Relaxed structures: SnGe2SiO8

In SnGe2SiO8, every Sn atom was replaced by Zr, Hf or W. Each began in the structure of SnGe2SiO8, and the atoms and the lattice relaxed within its symmetry.

ZrGe2SiO8 (Cmm2), relaxed in PBEsol:
{"group": "Cmm2", "cell": {"a": 6.262, "b": 6.418, "c": 5.883}, "sites": [["Ge", "2a", 0, 0, 0.9948], ["Ge", "2b", 0, 0.5, 0.2422], ["O", "4d", 0.201, 0, 0.2305], ["O", "4d", 0.2126, 0, 0.7665], ["O", "4e", 0, 0.3085, 0.9886], ["O", "4e", 0, 0.3225, 0.5144], ["Si", "2b", 0, 0.5, 0.758], ["Zr", "2a", 0, 0, 0.5049]]}
